Y5HfZn6 (Immm)

The starting structure is a calculated one from the Alexandria database (agm006135665).

Method
We optimised the atoms and lattice with plane-wave r2SCAN, keeping the symmetry. We then ran the hybrid HSE06 on the result. For comparison we relaxed it with PBEsol and the machine-learned potential PET-MAD-S 1.6.

Computing times, on virtual CPUs of a shared Intel Xeon server
Method | k-points | One run
r2SCAN | 7×7×7 | 2.4 min on 2 CPUs
PBEsol | 7×7×7 | 2.2 min on 1 CPU
r2SCAN+D3(BJ) | 7×7×7 | 2.4 min on 1 CPU
HSE06 | 7×7×7 | 78 s on 16 CPUs
PET-MAD-S 1.6 | n/a | under 1 s on 1 CPU
One run is the wall time to compute the 12-atom cell from scratch, at fixed geometry with those k-points, plus any analysis of its bands, orbitals and charges, which differs between methods.

HSE06 tends to make a metal's bands too wide and its moments too large, so a GGA is often nearer to measurement. The density of states is a broadened average over interpolated bands, and can be 20% or more from the value at the Fermi level itself.

Properties
Method | Formation energy (eV/atom) | Volume per atom (Å³) | Bulk modulus (GPa) | Density of states within 0.4 eV of E_F (states/eV per atom)
r2SCAN | −0.344 | 21.62 | n/a | 0.74
HSE06 | n/a | n/a | n/a | 0.61
PBEsol | −0.307 | 20.90 | n/a | 0.86
PET-MAD-S 1.6 | −0.344 | 21.74 | 66 | n/a

It has no band gap in r2SCAN. It has none in HSE06 either.

Stability
At 0 K, PET-MAD-S 1.6 finds no imaginary vibration in a supercell of 24 atoms.

Structure
The crystal is orthorhombic (Immm). Its primitive cell in extended XYZ format, in Å:
12
Lattice="-4.9723 0 0 0 6.9808 0 2.4862 -3.4904 -7.4734" pbc="T T T"
Zn -2.486 4.997 0
Zn -2.486 1.983 0
Zn -2.486 -1.606 -5.117
Zn 0 5.096 -2.357
Zn -2.486 1.606 -5.117
Zn 0 1.885 -2.357
Y 0 0 0
Y -2.486 3.49 -2.629
Y 0 0 -4.844
Y 0 3.49 -5.055
Y -2.486 0 -2.419
Hf 0 3.49 0